Relaxed structures: Ti2TaNb3

Films of Ti2TaNb3 were cut with (001), (010) or (100) faces. Each has the bulk's composition, and bare surfaces. Indices refer to the conventional cell of the ordered crystal (P-1). The in-plane lattice was held at the bulk's, and all atoms relaxed.

Ti2TaNb3 (P-1), relaxed in PBEsol:
{"group": "P-1", "cell": {"a": 5.349, "b": 5.653, "c": 7.264, "alpha": 104.75, "beta": 97.03, "gamma": 99.96}, "sites": [["Nb", "2i", 0.0893, 0.8752, 0.341], ["Nb", "2i", 0.2403, 0.1232, 0.9918], ["Nb", "2i", 0.4265, 0.8785, 0.6752], ["Ta", "2i", 0.4065, 0.3787, 0.6581], ["Ti", "2i", 0.0717, 0.3742, 0.3234], ["Ti", "2i", 0.2627, 0.623, 0.0101]]}

Ti2TaNb3 (P-1), relaxed in r2SCAN+D3(BJ)-ATM:
{"group": "P-1", "cell": {"a": 5.373, "b": 5.71, "c": 7.301, "alpha": 104.84, "beta": 96.81, "gamma": 100.05}, "sites": [["Nb", "2i", 0.0899, 0.8758, 0.3417], ["Nb", "2i", 0.2395, 0.122, 0.9904], ["Nb", "2i", 0.428, 0.879, 0.676], ["Ta", "2i", 0.4054, 0.3787, 0.6558], ["Ti", "2i", 0.0698, 0.3744, 0.3216], ["Ti", "2i", 0.2638, 0.6221, 0.0108]]}

The (001) surface of Ti2TaNb3 (P-1), 13.8 Å film, relaxed in r2SCAN:
24
Lattice="5.389 -0.0081 0 -0.9949 5.6465 0 0 0 24.6481" pbc="T T F"
Nb 1.114 0.601 6.61
Ti 0.613 3.512 6.624
Ta 3.165 4.872 6.571
Nb 3.498 2.019 6.685
Ti 1.677 5.533 8.749
Nb 5.053 1.32 8.796
Nb 2.058 2.745 8.866
Ti 4.514 4.187 8.864
Ti 1.175 0.599 11.101
Nb 3.616 2.026 11.116
Nb 0.591 3.452 11.214
Ta 3.015 4.891 11.233
Ta 5.049 1.278 13.415
Nb 2.084 2.725 13.434
Nb 4.448 4.143 13.532
Ti 1.5 5.578 13.547
Ti 3.55 1.982 15.784
Nb 0.617 3.432 15.783
Ti 0.998 0.644 15.899
Nb 3.011 4.849 15.852
Ti 2.062 2.665 18.024
Nb 4.566 4.15 17.963
Nb 1.561 5.576 18.038
Ta 4.899 1.297 18.077

The (001) surface of Ti2TaNb3 (P-1), 13.8 Å film, relaxed in PBEsol:
24
Lattice="5.3488 0.0012 0 -0.9778 5.5681 0 0 0 24.6481" pbc="T T F"
Ta 3.113 4.812 6.622
Nb 1.102 0.594 6.659
Nb 3.473 2.003 6.723
Ti 0.602 3.45 6.658
Nb 5.008 1.308 8.838
Ti 1.647 5.468 8.794
Nb 2.034 2.716 8.889
Ti 4.478 4.132 8.88
Ti 1.155 0.6 11.118
Nb 3.579 2.008 11.129
Nb 0.59 3.412 11.208
Ta 3 4.828 11.225
Ta 5.015 1.271 13.423
Nb 2.076 2.686 13.44
Nb 4.435 4.091 13.519
Ti 1.511 5.498 13.53
Ti 3.537 1.967 15.768
Nb 0.632 3.382 15.759
Nb 3.007 4.791 15.81
Ti 1.019 0.63 15.854
Nb 4.542 4.096 17.925
Ta 4.901 1.287 18.026
Ti 2.064 2.647 17.99
Nb 1.563 5.504 17.99

The (001) surface of Ti2TaNb3 (P-1), 13.8 Å film, relaxed in r2SCAN+D3(BJ)-ATM:
24
Lattice="5.3731 -0.0059 0 -0.9897 5.6235 0 0 0 24.6481" pbc="T T F"
Nb 1.115 0.601 6.621
Ti 0.613 3.497 6.639
Ta 3.157 4.854 6.582
Nb 3.493 2.014 6.696
Nb 5.041 1.316 8.811
Ti 1.675 5.512 8.763
Nb 2.054 2.737 8.879
Ti 4.503 4.173 8.875
Ti 1.173 0.597 11.104
Nb 3.604 2.02 11.119
Nb 0.59 3.44 11.216
Ta 3.008 4.873 11.234
Ta 5.034 1.274 13.414
Nb 2.08 2.713 13.432
Nb 4.439 4.127 13.529
Ti 1.496 5.556 13.544
Ti 3.54 1.975 15.773
Nb 0.616 3.417 15.769
Nb 3.002 4.831 15.837
Ti 0.995 0.641 15.885
Ti 2.057 2.656 18.009
Nb 4.549 4.133 17.952
Nb 1.554 5.553 18.027
Ta 4.886 1.293 18.066

The (010) surface of Ti2TaNb3 (P-1), 10.7 Å film, relaxed in r2SCAN:
24
Lattice="7.3254 0.0182 0 -0.6463 5.3501 0 0 0 22.3878" pbc="T T F"
Ti 0.555 4.72 6.64
Ti 3.326 1.354 6.654
Ta 5.623 3.035 6.746
Nb 6.128 0.527 7.798
Nb 1.029 2.272 7.83
Nb 3.278 4.133 7.799
Nb 1.885 0.029 9.146
Nb 4.087 1.832 9.162
Nb 6.294 3.615 9.191
Ti 7.021 1.256 10.533
Ti 1.906 3.033 10.567
Ta 4.135 4.816 10.556
Ti 2.453 0.497 11.821
Ta -0.423 4.064 11.832
Ti 4.664 2.292 11.855
Nb 0.272 1.698 13.225
Nb 2.474 3.501 13.242
Nb 4.745 5.284 13.196
Nb 3.33 1.258 14.558
Nb 5.557 3.021 14.59
Nb 0.435 4.747 14.589
Ta 6.061 0.513 15.642
Ti 1.033 2.176 15.733
Ti 3.158 4.16 15.748

The (010) surface of Ti2TaNb3 (P-1), 10.7 Å film, relaxed in PBEsol:
24
Lattice="7.2639 -0.0003 0 -0.6542 5.3086 0 0 0 22.3878" pbc="T T F"
Ti 3.332 1.318 6.711
Ti 0.498 4.72 6.698
Ta 5.582 3.007 6.776
Nb 6.081 0.523 7.853
Nb 1.031 2.273 7.865
Nb 3.246 4.097 7.853
Nb 1.853 0.025 9.179
Nb 4.041 1.81 9.191
Nb 6.234 3.566 9.223
Ti 6.949 1.217 10.546
Ti 1.877 2.995 10.56
Ta 4.071 4.757 10.559
Ti 2.437 0.496 11.828
Ti 4.628 2.273 11.842
Ta -0.412 4.042 11.829
Nb 0.273 1.68 13.197
Nb 2.461 3.465 13.209
Nb 4.689 5.233 13.165
Nb 3.283 1.218 14.523
Nb 5.497 2.967 14.535
Nb 0.413 4.702 14.535
Ta 5.996 0.483 15.611
Ti 0.982 2.172 15.676
Ti 3.162 4.079 15.69

The (010) surface of Ti2TaNb3 (P-1), 10.7 Å film, relaxed in r2SCAN+D3(BJ)-ATM:
24
Lattice="7.3007 0.0136 0 -0.6474 5.3339 0 0 0 22.3878" pbc="T T F"
Ti 0.548 4.705 6.647
Ti 3.317 1.345 6.662
Ta 5.602 3.025 6.749
Nb 6.105 0.522 7.807
Nb 1.024 2.262 7.837
Nb 3.261 4.118 7.808
Nb 1.874 0.026 9.158
Nb 4.069 1.824 9.172
Nb 6.269 3.598 9.199
Ti 6.995 1.247 10.535
Ti 1.897 3.02 10.567
Ta 4.116 4.797 10.559
Ti 2.445 0.497 11.821
Ta -0.421 4.053 11.829
Ti 4.648 2.283 11.853
Nb 0.273 1.692 13.216
Nb 2.468 3.49 13.229
Nb 4.726 5.266 13.189
Nb 3.318 1.255 14.55
Nb 5.538 3.008 14.581
Nb 0.434 4.733 14.58
Ta 6.041 0.505 15.639
Ti 1.026 2.171 15.726
Ti 3.147 4.145 15.741

The (100) surface of Ti2TaNb3 (P-1), 10.4 Å film, relaxed in r2SCAN:
24
Lattice="5.7335 -0.0022 0 -1.8766 7.081 0 0 0 22.6132" pbc="T T F"
Nb -1.412 5.351 6.613
Ta 1.479 5.266 6.858
Nb 1.416 0.509 7.401
Ti 4.349 0.632 7.359
Nb -0.572 3.298 8.229
Ti 2.35 3.16 8.32
Ti 3.312 5.763 9.089
Nb 0.445 5.692 9.193
Nb 0.412 1.251 9.872
Ti 3.363 1.14 10.01
Nb 1.421 3.615 10.925
Ta 4.248 3.718 10.866
Ta 2.427 6.142 11.747
Nb -0.48 6.247 11.688
Ti 5.189 1.638 12.603
Nb 2.406 1.53 12.741
Nb 0.497 4.169 13.42
Ti 3.363 4.096 13.524
Ti -1.409 6.702 14.293
Nb 1.513 6.564 14.384
Nb 1.402 2.272 15.212
Ti 4.202 2.146 15.254
Ta -0.537 4.595 15.755
Nb 2.353 4.51 16

The (100) surface of Ti2TaNb3 (P-1), 10.4 Å film, relaxed in PBEsol:
24
Lattice="5.6533 -0.0008 0 -1.8487 7.0247 0 0 0 22.6132" pbc="T T F"
Nb 4.218 5.271 6.676
Ta 1.413 5.201 6.871
Ti 4.257 0.612 7.395
Nb 1.368 0.511 7.459
Ti 2.326 3.129 8.307
Nb -0.558 3.234 8.254
Ti 3.258 5.704 9.121
Nb 0.433 5.643 9.216
Nb 0.396 1.214 9.912
Ti 3.291 1.131 10.006
Nb 1.402 3.587 10.915
Ta 4.189 3.671 10.872
Ta 2.395 6.112 11.741
Nb -0.472 6.197 11.698
Ti 5.142 1.627 12.607
Nb 2.383 1.546 12.701
Nb 0.497 4.141 13.397
Ti 3.326 4.08 13.492
Ti -1.395 6.655 14.306
Nb 1.488 6.55 14.359
Ti 4.175 2.147 15.218
Nb 1.412 2.248 15.155
Ta -0.482 4.583 15.742
Nb 2.365 4.512 15.937

The (100) surface of Ti2TaNb3 (P-1), 10.4 Å film, relaxed in r2SCAN+D3(BJ)-ATM:
24
Lattice="5.7099 -0.0014 0 -1.868 7.0577 0 0 0 22.6132" pbc="T T F"
Nb -1.408 5.331 6.621
Ta 1.471 5.241 6.862
Nb 1.408 0.514 7.408
Ti 4.325 0.633 7.366
Nb -0.567 3.281 8.233
Ti 2.345 3.143 8.325
Ti 3.299 5.744 9.098
Nb 0.445 5.673 9.199
Nb 0.41 1.244 9.883
Ti 3.348 1.133 10.012
Nb 1.415 3.603 10.926
Ta 4.231 3.703 10.869
Ta 2.418 6.125 11.745
Nb -0.476 6.227 11.687
Ti 5.168 1.638 12.601
Nb 2.397 1.528 12.73
Nb 0.494 4.156 13.414
Ti 3.35 4.084 13.515
Ti -1.406 6.686 14.289
Nb 1.505 6.549 14.38
Ti 4.191 2.138 15.247
Nb 1.398 2.257 15.205
Ta -0.532 4.589 15.752
Nb 2.347 4.498 15.993
